Relaxed structures: Ca2Al2SiGeO8F2

In Ca2Al2SiGeO8F2, every Ca atom was replaced by Zn or Cd. Each began in the structure of Ca2Al2SiGeO8F2, and the atoms and the lattice relaxed within its symmetry.

Ca2Al2SiGeO8F2 (C2), relaxed in MS1 (VASP):
{"group": "C2", "cell": {"a": 6.558, "b": 8.633, "c": 7.049, "beta": 115.31}, "sites": [["Al", "4c", 0.0023, 0.0015, 0.7544], ["Ca", "2a", 0, 0.6666, 0], ["Ca", "2b", 0, 0.3337, 0.5], ["F", "2a", 0, 0.9341, 0], ["F", "2b", 0, 0.0646, 0.5], ["Ge", "2b", 0, 0.6885, 0.5], ["O", "4c", 0.0938, 0.206, 0.8611], ["O", "4c", 0.1018, 0.7988, 0.3502], ["O", "4c", 0.1972, 0.4341, 0.1531], ["O", "4c", 0.2012, 0.5584, 0.6659], ["Si", "2a", 0, 0.3148, 0]]}

Zn2Al2SiGeO8F2 (C2), unstable to distortion according to a learned potential, relaxed in PBEsol (our DFT code):
{"group": "C2", "cell": {"a": 5.874, "b": 8.648, "c": 7.045, "beta": 113.66}, "sites": [["Al", "4c", 0.0015, 0.0011, 0.7545], ["F", "2a", 0, 0.9197, 0], ["F", "2b", 0, 0.0768, 0.5], ["Ge", "2b", 0, 0.7041, 0.5], ["O", "4c", 0.147, 0.1859, 0.8951], ["O", "4c", 0.1557, 0.819, 0.3845], ["O", "4c", 0.182, 0.5728, 0.6895], ["O", "4c", 0.1842, 0.4184, 0.175], ["Si", "2a", 0, 0.2988, 0], ["Zn", "2a", 0, 0.6309, 0], ["Zn", "2b", 0, 0.3752, 0.5]]}

Zn2Al2SiGeO8F2 (C2), unstable to distortion according to a learned potential, relaxed in r2SCAN (our DFT code):
{"group": "C2", "cell": {"a": 5.904, "b": 8.594, "c": 7.038, "beta": 113.94}, "sites": [["Al", "4c", 0.0015, 0.001, 0.7545], ["F", "2a", 0, 0.9188, 0], ["F", "2b", 0, 0.0773, 0.5], ["Ge", "2b", 0, 0.702, 0.5], ["O", "4c", 0.1439, 0.1878, 0.8946], ["O", "4c", 0.1529, 0.8172, 0.3847], ["O", "4c", 0.1837, 0.571, 0.6879], ["O", "4c", 0.1855, 0.4203, 0.1735], ["Si", "2a", 0, 0.3009, 0], ["Zn", "2a", 0, 0.6363, 0], ["Zn", "2b", 0, 0.37, 0.5]]}

Zn2Al2SiGeO8F2 (C2), unstable to distortion according to a learned potential, relaxed in MS1 (VASP):
{"group": "C2", "cell": {"a": 5.957, "b": 8.596, "c": 7.116, "beta": 114.35}, "sites": [["Al", "4c", 0.002, 0.001, 0.7544], ["F", "2a", 0, 0.9188, 0], ["F", "2b", 0, 0.0773, 0.5], ["Ge", "2b", 0, 0.7003, 0.5], ["O", "4c", 0.1414, 0.1886, 0.8946], ["O", "4c", 0.15, 0.8159, 0.3846], ["O", "4c", 0.1853, 0.5694, 0.6855], ["O", "4c", 0.1869, 0.4217, 0.1716], ["Si", "2a", 0, 0.3024, 0], ["Zn", "2a", 0, 0.642, 0], ["Zn", "2b", 0, 0.3662, 0.5]]}

Cd2Al2SiGeO8F2 (C2), relaxed in PBEsol (our DFT code):
{"group": "C2", "cell": {"a": 6.4, "b": 8.619, "c": 7.022, "beta": 115.31}, "sites": [["Al", "4c", 0.0024, 0.002, 0.7546], ["Cd", "2a", 0, 0.66, 0], ["Cd", "2b", 0, 0.3415, 0.5], ["F", "2a", 0, 0.9304, 0], ["F", "2b", 0, 0.067, 0.5], ["Ge", "2b", 0, 0.6908, 0.5], ["O", "4c", 0.107, 0.203, 0.8687], ["O", "4c", 0.1161, 0.8015, 0.3571], ["O", "4c", 0.1965, 0.4313, 0.1624], ["O", "4c", 0.1987, 0.5611, 0.677], ["Si", "2a", 0, 0.3127, 0]]}

Cd2Al2SiGeO8F2 (C2), relaxed in r2SCAN (our DFT code):
{"group": "C2", "cell": {"a": 6.416, "b": 8.603, "c": 6.998, "beta": 115.25}, "sites": [["Al", "4c", 0.0024, 0.0018, 0.7546], ["Cd", "2a", 0, 0.6619, 0], ["Cd", "2b", 0, 0.3393, 0.5], ["F", "2a", 0, 0.9317, 0], ["F", "2b", 0, 0.066, 0.5], ["Ge", "2b", 0, 0.6895, 0.5], ["O", "4c", 0.1036, 0.2041, 0.8672], ["O", "4c", 0.1125, 0.8004, 0.3559], ["O", "4c", 0.1967, 0.4322, 0.1602], ["O", "4c", 0.1996, 0.5603, 0.6742], ["Si", "2a", 0, 0.314, 0]]}

Cd2Al2SiGeO8F2 (C2), relaxed in MS1 (VASP):
{"group": "C2", "cell": {"a": 6.47, "b": 8.633, "c": 7.062, "beta": 115.54}, "sites": [["Al", "4c", 0.0026, 0.0019, 0.7546], ["Cd", "2a", 0, 0.6627, 0], ["Cd", "2b", 0, 0.3387, 0.5], ["F", "2a", 0, 0.9332, 0], ["F", "2b", 0, 0.0648, 0.5], ["Ge", "2b", 0, 0.689, 0.5], ["O", "4c", 0.1008, 0.2044, 0.8664], ["O", "4c", 0.1095, 0.7998, 0.3552], ["O", "4c", 0.1977, 0.4327, 0.1573], ["O", "4c", 0.2005, 0.5598, 0.6708], ["Si", "2a", 0, 0.3144, 0]]}
